Relaxed structures: C4H6O2

Hydrostatic pressure was applied to C4H6O2. The atoms and the lattice relaxed at each pressure.

C4H6O2 (P21/c), relaxed in rVV10 (our DFT code):
{"group": "P2_1/c", "cell": {"a": 8.071, "b": 10.046, "c": 9.915, "beta": 94.25}, "sites": [["C", "4e", 0.0212, 0.2381, 0.7865], ["C", "4e", 0.0397, 0.0859, 0.7826], ["C", "4e", 0.0457, 0.2312, 0.4378], ["C", "4e", 0.146, 0.0541, 0.9111], ["C", "4e", 0.35, 0.574, 0.9251], ["C", "4e", 0.4524, 0.693, 0.8878], ["C", "4e", 0.4649, 0.5193, 0.7236], ["C", "4e", 0.477, 0.671, 0.7373], ["H", "4e", 0.0699, 0.7393, 0.0115], ["H", "4e", 0.0795, 0.5337, 0.7113], ["H", "4e", 0.0983, 0.0467, 0.6944], ["H", "4e", 0.0989, 0.7254, 0.2576], ["H", "4e", 0.1077, 0.1365, 0.4625], ["H", "4e", 0.1188, 0.2137, 0.2323], ["H", "4e", 0.377, 0.7191, 0.6735], ["H", "4e", 0.3883, 0.7147, 0.4111], ["H", "4e", 0.4046, 0.2099, 0.7934], ["H", "4e", 0.4077, 0.0146, 0.1262], ["H", "4e", 0.4164, 0.5309, 0.2512], ["H", "4e", 0.4293, 0.1898, 0.5494], ["O", "4e", 0.1574, 0.1621, 0.9941], ["O", "4e", 0.2149, 0.5505, 0.4444], ["O", "4e", 0.2727, 0.5569, 0.0252], ["O", "4e", 0.3525, 0.0219, 0.3276]]}

C4H6O2 (P21/c), relaxed in r2SCAN+D3(BJ) (our DFT code):
{"group": "P2_1/c", "cell": {"a": 8.055, "b": 10.066, "c": 9.919, "beta": 94.0}, "sites": [["C", "4e", 0.0201, 0.2364, 0.7877], ["C", "4e", 0.037, 0.0854, 0.7846], ["C", "4e", 0.0446, 0.2335, 0.4382], ["C", "4e", 0.1437, 0.0546, 0.9114], ["C", "4e", 0.3509, 0.5712, 0.9235], ["C", "4e", 0.4512, 0.6896, 0.885], ["C", "4e", 0.4653, 0.5155, 0.7248], ["C", "4e", 0.4752, 0.6663, 0.7357], ["H", "4e", 0.0706, 0.7413, 0.0114], ["H", "4e", 0.0817, 0.5345, 0.7068], ["H", "4e", 0.0934, 0.0451, 0.6966], ["H", "4e", 0.0987, 0.7265, 0.2559], ["H", "4e", 0.1061, 0.1395, 0.4623], ["H", "4e", 0.1181, 0.2169, 0.2339], ["H", "4e", 0.3748, 0.7123, 0.6723], ["H", "4e", 0.3871, 0.719, 0.4083], ["H", "4e", 0.4076, 0.2053, 0.7962], ["H", "4e", 0.4092, 0.0198, 0.1287], ["H", "4e", 0.4155, 0.5326, 0.2505], ["H", "4e", 0.431, 0.1867, 0.5531], ["O", "4e", 0.1548, 0.1614, 0.9929], ["O", "4e", 0.2127, 0.5486, 0.4438], ["O", "4e", 0.2743, 0.5549, 0.023], ["O", "4e", 0.3553, 0.0242, 0.3286]]}

C4H6O2 (P21/c), at 1.5 GPa, relaxed in HSE06+D3 (VASP):
{"group": "P2_1/c", "cell": {"a": 7.882, "b": 9.882, "c": 9.703, "beta": 94.43}, "sites": [["C", "4e", 0.0215, 0.2391, 0.7871], ["C", "4e", 0.0386, 0.086, 0.7827], ["C", "4e", 0.0493, 0.2309, 0.4403], ["C", "4e", 0.1469, 0.0538, 0.9123], ["C", "4e", 0.3492, 0.574, 0.9234], ["C", "4e", 0.4522, 0.6938, 0.8855], ["C", "4e", 0.4672, 0.5172, 0.723], ["C", "4e", 0.4765, 0.6703, 0.7337], ["H", "4e", 0.0678, 0.7382, 0.0081], ["H", "4e", 0.0824, 0.5336, 0.7099], ["H", "4e", 0.0965, 0.0457, 0.693], ["H", "4e", 0.1007, 0.7231, 0.2565], ["H", "4e", 0.1122, 0.1353, 0.4652], ["H", "4e", 0.1201, 0.2126, 0.2317], ["H", "4e", 0.3731, 0.7164, 0.6686], ["H", "4e", 0.3871, 0.7132, 0.4091], ["H", "4e", 0.4045, 0.2107, 0.7985], ["H", "4e", 0.411, 0.5313, 0.2499], ["H", "4e", 0.4115, 0.0193, 0.1243], ["H", "4e", 0.4275, 0.1906, 0.5507], ["O", "4e", 0.1614, 0.162, 0.995], ["O", "4e", 0.2149, 0.5524, 0.4462], ["O", "4e", 0.2697, 0.5578, 0.0242], ["O", "4e", 0.3544, 0.0227, 0.327]]}

C4H6O2 (P21/c), at 1.5 GPa, relaxed in rVV10 (our DFT code):
{"group": "P2_1/c", "cell": {"a": 7.814, "b": 9.845, "c": 9.656, "beta": 94.55}, "sites": [["C", "4e", 0.0195, 0.2408, 0.7853], ["C", "4e", 0.0358, 0.0855, 0.7808], ["C", "4e", 0.0462, 0.2287, 0.4406], ["C", "4e", 0.1452, 0.0517, 0.9124], ["C", "4e", 0.3518, 0.5745, 0.9254], ["C", "4e", 0.4586, 0.6948, 0.8875], ["C", "4e", 0.4707, 0.5178, 0.7199], ["C", "4e", 0.4808, 0.6724, 0.7328], ["H", "4e", 0.0724, 0.7377, 0.0074], ["H", "4e", 0.0879, 0.5336, 0.7128], ["H", "4e", 0.0947, 0.0449, 0.6901], ["H", "4e", 0.1038, 0.7203, 0.26], ["H", "4e", 0.1107, 0.1324, 0.4665], ["H", "4e", 0.121, 0.2111, 0.2304], ["H", "4e", 0.3751, 0.7201, 0.6684], ["H", "4e", 0.3947, 0.7107, 0.4126], ["H", "4e", 0.3987, 0.2135, 0.8001], ["H", "4e", 0.4065, 0.5323, 0.2523], ["H", "4e", 0.4125, 0.0181, 0.1201], ["H", "4e", 0.4183, 0.1897, 0.5491], ["O", "4e", 0.1615, 0.1617, 0.9974], ["O", "4e", 0.213, 0.5563, 0.447], ["O", "4e", 0.2707, 0.5581, 0.0273], ["O", "4e", 0.3543, 0.0239, 0.3261]]}

C4H6O2 (P21/c), at 1.5 GPa, relaxed in r2SCAN+D4 (our DFT code):
{"group": "P2_1/c", "cell": {"a": 7.782, "b": 9.863, "c": 9.644, "beta": 94.48}, "sites": [["C", "4e", 0.0159, 0.239, 0.7869], ["C", "4e", 0.0338, 0.0851, 0.7827], ["C", "4e", 0.0448, 0.2304, 0.4413], ["C", "4e", 0.1437, 0.053, 0.9135], ["C", "4e", 0.3521, 0.5713, 0.9228], ["C", "4e", 0.456, 0.6916, 0.8841], ["C", "4e", 0.4726, 0.5135, 0.721], ["C", "4e", 0.4813, 0.6672, 0.7311], ["H", "4e", 0.0729, 0.7383, 0.0059], ["H", "4e", 0.0885, 0.5324, 0.71], ["H", "4e", 0.0928, 0.0448, 0.6926], ["H", "4e", 0.1081, 0.7232, 0.2566], ["H", "4e", 0.1092, 0.1347, 0.4656], ["H", "4e", 0.1154, 0.2128, 0.2308], ["H", "4e", 0.3768, 0.713, 0.665], ["H", "4e", 0.3895, 0.7153, 0.4074], ["H", "4e", 0.3981, 0.2077, 0.801], ["H", "4e", 0.4042, 0.535, 0.251], ["H", "4e", 0.4157, 0.0234, 0.122], ["H", "4e", 0.4223, 0.1889, 0.5514], ["O", "4e", 0.1592, 0.1619, 0.9968], ["O", "4e", 0.2119, 0.5534, 0.4481], ["O", "4e", 0.2716, 0.5555, 0.0241], ["O", "4e", 0.3578, 0.0267, 0.3263]]}

C4H6O2 (P21/c), at 3 GPa, relaxed in HSE06+D3 (VASP):
{"group": "P2_1/c", "cell": {"a": 7.695, "b": 9.745, "c": 9.503, "beta": 95.12}, "sites": [["C", "4e", 0.0147, 0.2404, 0.7873], ["C", "4e", 0.0353, 0.0856, 0.7818], ["C", "4e", 0.0471, 0.2293, 0.4435], ["C", "4e", 0.147, 0.0531, 0.9145], ["C", "4e", 0.3501, 0.5731, 0.9213], ["C", "4e", 0.4561, 0.6941, 0.8847], ["C", "4e", 0.476, 0.5144, 0.721], ["C", "4e", 0.4838, 0.6695, 0.7307], ["H", "4e", 0.0709, 0.7378, 0.0028], ["H", "4e", 0.0873, 0.5307, 0.7121], ["H", "4e", 0.0954, 0.0463, 0.6906], ["H", "4e", 0.1111, 0.132, 0.4682], ["H", "4e", 0.1124, 0.7228, 0.2556], ["H", "4e", 0.1126, 0.2092, 0.2297], ["H", "4e", 0.3784, 0.7149, 0.6618], ["H", "4e", 0.3888, 0.7117, 0.407], ["H", "4e", 0.3942, 0.2113, 0.7995], ["H", "4e", 0.3995, 0.5339, 0.2473], ["H", "4e", 0.4218, 0.1913, 0.5476], ["H", "4e", 0.4219, 0.0236, 0.1194], ["O", "4e", 0.164, 0.1629, 0.9987], ["O", "4e", 0.2155, 0.555, 0.45], ["O", "4e", 0.2658, 0.5574, 0.022], ["O", "4e", 0.3577, 0.0257, 0.3241]]}

C4H6O2 (P21/c), at 3 GPa, relaxed in rVV10 (our DFT code):
{"group": "P2_1/c", "cell": {"a": 7.662, "b": 9.72, "c": 9.477, "beta": 94.98}, "sites": [["C", "4e", 0.0117, 0.2401, 0.7856], ["C", "4e", 0.0338, 0.0835, 0.7806], ["C", "4e", 0.0449, 0.2275, 0.4431], ["C", "4e", 0.1457, 0.0505, 0.915], ["C", "4e", 0.3521, 0.573, 0.9236], ["C", "4e", 0.4604, 0.6946, 0.8857], ["C", "4e", 0.4776, 0.5135, 0.7182], ["C", "4e", 0.4875, 0.67, 0.7295], ["H", "4e", 0.0733, 0.7363, 0.0015], ["H", "4e", 0.0901, 0.5276, 0.7146], ["H", "4e", 0.096, 0.0444, 0.6887], ["H", "4e", 0.11, 0.2089, 0.2266], ["H", "4e", 0.1107, 0.1295, 0.4671], ["H", "4e", 0.1172, 0.7235, 0.2575], ["H", "4e", 0.3812, 0.7172, 0.6608], ["H", "4e", 0.3888, 0.2117, 0.8013], ["H", "4e", 0.3929, 0.7101, 0.4086], ["H", "4e", 0.3977, 0.5369, 0.2505], ["H", "4e", 0.4157, 0.1918, 0.5468], ["H", "4e", 0.4205, 0.0238, 0.116], ["O", "4e", 0.1648, 0.1626, 0.0002], ["O", "4e", 0.2137, 0.559, 0.4519], ["O", "4e", 0.2676, 0.5574, 0.0262], ["O", "4e", 0.3568, 0.0276, 0.3242]]}

C4H6O2 (P21/c), at 3 GPa, relaxed in r2SCAN+D3(BJ) (our DFT code):
{"group": "P2_1/c", "cell": {"a": 7.594, "b": 9.711, "c": 9.439, "beta": 95.01}, "sites": [["C", "4e", 0.0107, 0.2397, 0.7867], ["C", "4e", 0.0318, 0.0839, 0.7816], ["C", "4e", 0.0444, 0.229, 0.4441], ["C", "4e", 0.1447, 0.0512, 0.9154], ["C", "4e", 0.3527, 0.571, 0.9216], ["C", "4e", 0.4606, 0.6923, 0.8841], ["C", "4e", 0.48, 0.5113, 0.7188], ["C", "4e", 0.4887, 0.6673, 0.7286], ["H", "4e", 0.0741, 0.7375, 0.0006], ["H", "4e", 0.0922, 0.5286, 0.7121], ["H", "4e", 0.093, 0.0444, 0.6898], ["H", "4e", 0.1097, 0.21, 0.2283], ["H", "4e", 0.1104, 0.1317, 0.4682], ["H", "4e", 0.1183, 0.7233, 0.2559], ["H", "4e", 0.3818, 0.7132, 0.6596], ["H", "4e", 0.3873, 0.2085, 0.802], ["H", "4e", 0.3928, 0.7132, 0.4071], ["H", "4e", 0.3945, 0.538, 0.2495], ["H", "4e", 0.4156, 0.189, 0.5482], ["H", "4e", 0.4237, 0.0266, 0.1169], ["O", "4e", 0.1629, 0.1618, 0.0003], ["O", "4e", 0.2132, 0.5573, 0.4515], ["O", "4e", 0.2681, 0.5556, 0.0233], ["O", "4e", 0.36, 0.0292, 0.3239]]}

C4H6O2 (P21/c), at 3 GPa, relaxed in r2SCAN+D4 (our DFT code):
{"group": "P2_1/c", "cell": {"a": 7.602, "b": 9.736, "c": 9.456, "beta": 95.14}, "sites": [["C", "4e", 0.0106, 0.2397, 0.7874], ["C", "4e", 0.0314, 0.0842, 0.7823], ["C", "4e", 0.0441, 0.2294, 0.4447], ["C", "4e", 0.1447, 0.0516, 0.9159], ["C", "4e", 0.352, 0.5704, 0.921], ["C", "4e", 0.4589, 0.6918, 0.8832], ["C", "4e", 0.48, 0.5108, 0.7192], ["C", "4e", 0.4873, 0.6665, 0.7283], ["H", "4e", 0.0746, 0.7381, 0.0006], ["H", "4e", 0.0921, 0.0447, 0.6905], ["H", "4e", 0.0926, 0.5292, 0.7115], ["H", "4e", 0.1097, 0.2102, 0.2294], ["H", "4e", 0.1099, 0.1324, 0.469], ["H", "4e", 0.1181, 0.7233, 0.2556], ["H", "4e", 0.3804, 0.7114, 0.6587], ["H", "4e", 0.3892, 0.2084, 0.8021], ["H", "4e", 0.3902, 0.7141, 0.4055], ["H", "4e", 0.3942, 0.5375, 0.2486], ["H", "4e", 0.4175, 0.1895, 0.5486], ["H", "4e", 0.4245, 0.0278, 0.1175], ["O", "4e", 0.1629, 0.1619, 0.0006], ["O", "4e", 0.2134, 0.5565, 0.4519], ["O", "4e", 0.2672, 0.5551, 0.0223], ["O", "4e", 0.3601, 0.0296, 0.3238]]}

C4H6O2 (P21/c), at 6 GPa, relaxed in HSE06+D3 (VASP):
{"group": "P2_1/c", "cell": {"a": 7.46, "b": 9.546, "c": 9.23, "beta": 95.95}, "sites": [["C", "4e", 0.0079, 0.24, 0.788], ["C", "4e", 0.0324, 0.0828, 0.7808], ["C", "4e", 0.0481, 0.2287, 0.4482], ["C", "4e", 0.1472, 0.049, 0.9177], ["C", "4e", 0.3519, 0.5732, 0.9195], ["C", "4e", 0.4635, 0.6954, 0.8853], ["C", "4e", 0.486, 0.5121, 0.7181], ["C", "4e", 0.4958, 0.67, 0.7284], ["H", "4e", 0.0709, 0.7354, 0.995], ["H", "4e", 0.0927, 0.5251, 0.7152], ["H", "4e", 0.0952, 0.0447, 0.6872], ["H", "4e", 0.1037, 0.2065, 0.2266], ["H", "4e", 0.1168, 0.1301, 0.4719], ["H", "4e", 0.1257, 0.724, 0.253], ["H", "4e", 0.377, 0.2124, 0.7984], ["H", "4e", 0.3873, 0.5384, 0.2456], ["H", "4e", 0.3891, 0.7169, 0.6548], ["H", "4e", 0.3941, 0.7085, 0.4067], ["H", "4e", 0.4124, 0.1917, 0.5418], ["H", "4e", 0.4323, 0.0259, 0.1124], ["O", "4e", 0.1676, 0.1604, 0.0045], ["O", "4e", 0.2149, 0.5623, 0.4554], ["O", "4e", 0.2619, 0.5583, 0.0204], ["O", "4e", 0.361, 0.0279, 0.3205]]}

C4H6O2 (P21/c), at 6 GPa, relaxed in rVV10 (our DFT code):
{"group": "P2_1/c", "cell": {"a": 7.446, "b": 9.557, "c": 9.228, "beta": 95.77}, "sites": [["C", "4e", 0.0061, 0.2397, 0.7864], ["C", "4e", 0.0313, 0.081, 0.7801], ["C", "4e", 0.0462, 0.227, 0.4474], ["C", "4e", 0.1467, 0.0471, 0.9184], ["C", "4e", 0.3525, 0.5725, 0.9215], ["C", "4e", 0.4652, 0.6951, 0.8856], ["C", "4e", 0.4872, 0.5113, 0.7157], ["C", "4e", 0.4958, 0.6702, 0.7267], ["H", "4e", 0.0729, 0.7349, 0.9943], ["H", "4e", 0.0949, 0.5226, 0.7166], ["H", "4e", 0.0956, 0.0428, 0.6861], ["H", "4e", 0.1031, 0.2071, 0.2244], ["H", "4e", 0.1154, 0.1278, 0.4707], ["H", "4e", 0.1287, 0.7247, 0.2553], ["H", "4e", 0.3768, 0.2134, 0.802], ["H", "4e", 0.3852, 0.5394, 0.2478], ["H", "4e", 0.3864, 0.717, 0.6541], ["H", "4e", 0.3956, 0.7083, 0.4079], ["H", "4e", 0.4087, 0.1917, 0.5424], ["H", "4e", 0.4315, 0.0275, 0.1099], ["O", "4e", 0.1694, 0.1607, 0.0058], ["O", "4e", 0.2144, 0.5648, 0.4577], ["O", "4e", 0.2624, 0.5578, 0.0242], ["O", "4e", 0.3599, 0.0304, 0.3207]]}

C4H6O2 (P21/c), at 6 GPa, relaxed in r2SCAN+D3(BJ) (our DFT code):
{"group": "P2_1/c", "cell": {"a": 7.382, "b": 9.54, "c": 9.175, "beta": 96.11}, "sites": [["C", "4e", 0.0042, 0.2388, 0.7882], ["C", "4e", 0.0292, 0.0809, 0.7814], ["C", "4e", 0.0466, 0.229, 0.4497], ["C", "4e", 0.1462, 0.047, 0.9196], ["C", "4e", 0.3528, 0.5708, 0.9189], ["C", "4e", 0.4657, 0.6932, 0.8844], ["C", "4e", 0.4904, 0.5093, 0.7164], ["C", "4e", 0.499, 0.6677, 0.7264], ["H", "4e", 0.0725, 0.7357, 0.9921], ["H", "4e", 0.092, 0.0426, 0.6871], ["H", "4e", 0.0969, 0.5228, 0.7142], ["H", "4e", 0.1006, 0.2079, 0.2262], ["H", "4e", 0.1171, 0.1306, 0.4728], ["H", "4e", 0.1312, 0.7252, 0.2527], ["H", "4e", 0.3728, 0.2104, 0.8006], ["H", "4e", 0.3816, 0.5407, 0.246], ["H", "4e", 0.3903, 0.7138, 0.652], ["H", "4e", 0.3954, 0.7108, 0.4059], ["H", "4e", 0.4091, 0.1895, 0.5417], ["H", "4e", 0.4357, 0.0297, 0.1104], ["O", "4e", 0.1682, 0.159, 0.0071], ["O", "4e", 0.2142, 0.5641, 0.458], ["O", "4e", 0.2614, 0.5565, 0.0198], ["O", "4e", 0.3631, 0.0314, 0.3196]]}

C4H6O2 (P21/c), at 6 GPa, relaxed in r2SCAN+D4 (our DFT code):
{"group": "P2_1/c", "cell": {"a": 7.394, "b": 9.55, "c": 9.187, "beta": 96.13}, "sites": [["C", "4e", 0.0045, 0.239, 0.7884], ["C", "4e", 0.0293, 0.0813, 0.7814], ["C", "4e", 0.0467, 0.2291, 0.4497], ["C", "4e", 0.1459, 0.0473, 0.9195], ["C", "4e", 0.353, 0.5711, 0.9187], ["C", "4e", 0.4658, 0.6933, 0.8844], ["C", "4e", 0.4902, 0.5097, 0.7166], ["C", "4e", 0.4991, 0.668, 0.7267], ["H", "4e", 0.0724, 0.7358, 0.9923], ["H", "4e", 0.092, 0.043, 0.6873], ["H", "4e", 0.0966, 0.5232, 0.7144], ["H", "4e", 0.1009, 0.2078, 0.2266], ["H", "4e", 0.117, 0.1308, 0.4729], ["H", "4e", 0.1307, 0.725, 0.2525], ["H", "4e", 0.3726, 0.2104, 0.7999], ["H", "4e", 0.382, 0.5406, 0.2461], ["H", "4e", 0.3908, 0.7142, 0.6523], ["H", "4e", 0.3956, 0.7108, 0.4058], ["H", "4e", 0.4093, 0.1896, 0.5415], ["H", "4e", 0.4357, 0.029, 0.1105], ["O", "4e", 0.168, 0.159, 0.007], ["O", "4e", 0.2141, 0.5638, 0.4576], ["O", "4e", 0.2617, 0.5566, 0.0195], ["O", "4e", 0.3632, 0.031, 0.3195]]}
